Relaxed structures: CoZnSiO4

One point defect at a time was put into CoZnSiO4: Co-on-Si antisite; Co vacancy. The perfect cell has 28 atoms. Its lattice was held, and the atoms relaxed.

A neutral Co-on-Si antisite in CoZnSiO4 (Imma), 28-atom cell, spin-polarized, relaxed in PBEsol (VASP):
{"group": "P2/m", "cell": {"a": 5.615, "b": 5.76, "c": 8.415, "beta": 90.0}, "sites": [["Co", "1a", 0, 0, 0], ["Co", "2m", 0.2527, 0, 0.365], ["Co", "2n", 0.2564, 0.5, 0.1346], ["O", "2m", 0.0021, 0, 0.775], ["O", "2m", 0.4931, 0, 0.7872], ["O", "2n", 0.0014, 0.5, 0.7102], ["O", "2n", 0.4939, 0.5, 0.7091], ["O", "4o", 0.2505, 0.288, 0.4984], ["O", "4o", 0.2627, 0.2187, 0.0023], ["Si", "1d", 0.5, 0, 0], ["Si", "1f", 0, 0.5, 0.5], ["Si", "1h", 0.5, 0.5, 0.5], ["Zn", "4o", 0.246, 0.2509, 0.7538]]}

A neutral Co vacancy in CoZnSiO4 (Imma), 28-atom cell, spin-polarized, relaxed in PBEsol (VASP):
27
Lattice="0 5.6154 0 5.7595 0 0 0 0 -8.4145" pbc="T T T"
Si 0 0.063 -8.399
Si 0 2.745 -8.399
O 1.218 4.212 -8.376
O 4.542 4.212 -8.376
O 1.18 1.404 -8.343
O 4.58 1.404 -8.343
Co 2.88 4.212 -7.291
O 0 2.826 -6.576
O 0 5.597 -6.576
Zn 1.459 1.404 -6.352
Zn 4.3 1.404 -6.352
O 2.88 0.01 -5.994
O 2.88 2.797 -5.994
Co 0 4.212 -5.341
O 1.618 4.212 -4.304
O 4.142 4.212 -4.304
Si 2.88 0.002 -4.203
O 1.631 1.404 -4.236
O 4.128 1.404 -4.236
Si 2.88 2.806 -4.203
Co 0 1.404 -3.001
O 2.88 2.863 -2.528
O 2.88 5.56 -2.528
Zn 1.512 4.212 -2.05
Zn 4.247 4.212 -2.05
O 0 2.843 -1.771
O 0 5.58 -1.771
